Crystal record: Li4AuCuSb2 (R3m)

The starting structure is that of Li2AuSb (F-43m), with half of the Au replaced by Cu in one ordered arrangement.

The geometry is from PBEsol (our DFT code, 420 eV cutoff) under symmetry constraints. Single-point runs followed with the hybrid PBE0 (our DFT code) and mBJ (VASP). Values from the machine-learned potential PET-OMat-S follow a separate relaxation.

Computing times, on virtual CPUs of a shared Intel Xeon (Granite Rapids) server
Method | k-points | One run
PBEsol (our DFT code) | 7×7×7 | 70 s on 1 CPU
mBJ (VASP) | 7×7×7 | not given
PBE0 (our DFT code) | 4×4×4 | 2.2 min on 2 CPUs
PET-OMat-S | n/a | under 1 s on 1 CPU
One run is the wall time to compute the 8-atom cell from scratch, at fixed geometry with those k-points, plus any analysis of its bands, orbitals and charges, which differs between methods.

The crystal is trigonal (R3m). Its primitive cell in extended XYZ format, in Å:
8
Lattice="-2.2564 3.9081 0 2.2564 3.9081 0 0 -2.6054 -7.3612" pbc="T T T"
Li 0 2.605 -6.522
Li 0 0 -5.491
Li 0 0 -2.69
Li 0 5.211 -1.875
Cu 0 5.211 -4.581
Sb 0 5.211 -7.244
Sb 0 2.605 -3.772
Au 0 2.605 -0.95

Property | Method and value
Band gap (eV) | PBEsol gives 0.00, PBE0 gives 1.15, mBJ gives 0.33
Formation energy (eV/atom) | PBEsol gives −0.487, PET-OMat-S gives −0.476
Volume per atom (Å³) | PBEsol gives 16.23, PET-OMat-S gives 16.97
Bulk modulus (GPa) | PBEsol gives 60, PET-OMat-S gives 54
Harmonic-mean hole mass (m_e) | mBJ gives 0.15
Shear modulus (GPa) | PBEsol gives 28, PET-OMat-S gives 20
Highest TO phonon at Γ (cm⁻¹) | PBEsol gives 382, PET-OMat-S gives 357

It has no band gap in PBEsol.

At 0 K, PBEsol finds no imaginary vibration at the zone centre, though PET-OMat-S finds a vibration that is very soft or unstable.